Trigonal ZrSi4Ge5 from first principles

This crystal was built from SnSi4Ge5 (R3m; itself made from SiGe by substitution) by replacing Sn by Zr.

How was it computed?
VASP relaxed the cell in PBEsol, with PBE PAW potentials (Si, Ge_d, Zr_sv), a 500 eV cutoff, Gaussian smearing of 0.1 eV. A copy was also relaxed with the machine-learned potential PET-MAD-S 1.6.

Computing times, on virtual CPUs of a shared server
Method | k-points | One run
PBEsol (VASP) | 8×8×8 | 2.5 min on 6 CPUs
PET-MAD-S 1.6 | n/a | under 1 s on 1 CPU
One run is the wall time to compute the 10-atom cell from scratch, at fixed geometry with those k-points, plus any analysis of its bands, orbitals and charges, which differs between methods.

A machine-learned potential finds that this structure, once disturbed, distorts and gains at least 92 meV per atom.

What does the calculation predict?
Property | PBEsol | PET-MAD-S 1.6
Band gap (eV) | 0.06 | n/a
Formation energy (eV/atom) | 0.125 | 0.102
Volume per atom (Å³) | 22.46 | 22.70

The tight-binding model GFN1-xTB has no result, as it failed a test of convergence.

What is known of its stability?
At 0 K, PET-MAD-S 1.6 finds it unstable, with imaginary vibration at the zone centre (down to 32i cm⁻¹). In PBEsol it is unstable against its elements.

Where are the atoms?
data_ZrSi4Ge5
_symmetry_space_group_name_H-M 'R3m'
_symmetry_Int_Tables_number 160
_cell_length_a 3.932
_cell_length_b 3.932
_cell_length_c 50.341
_cell_angle_alpha 90
_cell_angle_beta 90
_cell_angle_gamma 120
loop_
_atom_site_label
_atom_site_fract_x
_atom_site_fract_y
_atom_site_fract_z
Si1 0 0 0.4046
Si2 0 0 0.8012
Si3 0 0 0.198
Si4 0 0 0.5948
Ge1 0 0 0.3573
Ge2 0 0 0.7535
Ge3 0 0 0.1503
Ge4 0 0 0.5471
Ge5 0 0 0.9446
Zr1 0 0 0.9986

Zr has 4 Ge at 2.60 to 2.72 Å; Si has 4 Ge at 2.38 to 2.42 Å.